Relaxed structures: PdAu4In

In PdAu4In, a fraction x of the In atoms was replaced by Sn. Every composition used one cell of 12 atoms with 2 of these sites, and the atoms and the lattice relaxed.

PdAu4In (P-1), relaxed in BEEF-vdW (VASP):
{"group": "P-1", "cell": {"a": 4.261, "b": 5.26, "c": 5.862, "alpha": 70.72, "beta": 89.91, "gamma": 66.17}, "sites": [["Au", "2i", 0.3343, 0.3316, 0.1631], ["Au", "2i", 0.3346, 0.3308, 0.671], ["In", "1b", 0, 0, 0.5], ["Pd", "1a", 0, 0, 0]]}

Pd2Au8InSn (P-1), relaxed in BEEF-vdW (VASP):
{"group": "P-1", "cell": {"a": 5.337, "b": 6.457, "c": 7.214, "alpha": 108.19, "beta": 92.05, "gamma": 105.26}, "sites": [["Au", "2i", 0.0792, 0.7504, 0.0779], ["Au", "2i", 0.1713, 0.5044, 0.6659], ["Au", "2i", 0.3342, 0.9998, 0.8363], ["Au", "2i", 0.4123, 0.7445, 0.4138], ["In", "1e", 0.5, 0.5, 0], ["Pd", "2i", 0.2489, 0.2466, 0.2539], ["Sn", "1b", 0, 0, 0.5]]}

Pd2Au8InSn (P-1), relaxed in HSE06 (our DFT code):
{"group": "P-1", "cell": {"a": 5.23, "b": 6.276, "c": 7.068, "alpha": 107.5, "beta": 92.23, "gamma": 104.65}, "sites": [["Au", "2i", 0.0802, 0.7494, 0.0773], ["Au", "2i", 0.1723, 0.5026, 0.6655], ["Au", "2i", 0.3326, 0, 0.836], ["Au", "2i", 0.4102, 0.7456, 0.4134], ["In", "1e", 0.5, 0.5, 0], ["Pd", "2i", 0.2483, 0.2456, 0.2555], ["Sn", "1b", 0, 0, 0.5]]}

Pd2Au8InSn (P-1), relaxed in HSEsol (our DFT code):
{"group": "P-1", "cell": {"a": 5.165, "b": 6.201, "c": 6.993, "alpha": 107.64, "beta": 92.2, "gamma": 104.42}, "sites": [["Au", "2i", 0.0806, 0.7496, 0.0775], ["Au", "2i", 0.1721, 0.5024, 0.6655], ["Au", "2i", 0.3324, 0.0001, 0.8359], ["Au", "2i", 0.4106, 0.7457, 0.4137], ["In", "1e", 0.5, 0.5, 0], ["Pd", "2i", 0.2486, 0.246, 0.2551], ["Sn", "1b", 0, 0, 0.5]]}

PdAu4Sn (P-1), relaxed in HSEsol (our DFT code):
{"group": "P-1", "cell": {"a": 4.195, "b": 5.149, "c": 5.621, "alpha": 109.45, "beta": 90.05, "gamma": 113.98}, "sites": [["Au", "2i", 0.3331, 0.666, 0.6713], ["Au", "2i", 0.3341, 0.6682, 0.1641], ["Pd", "1a", 0, 0, 0], ["Sn", "1b", 0, 0, 0.5]]}
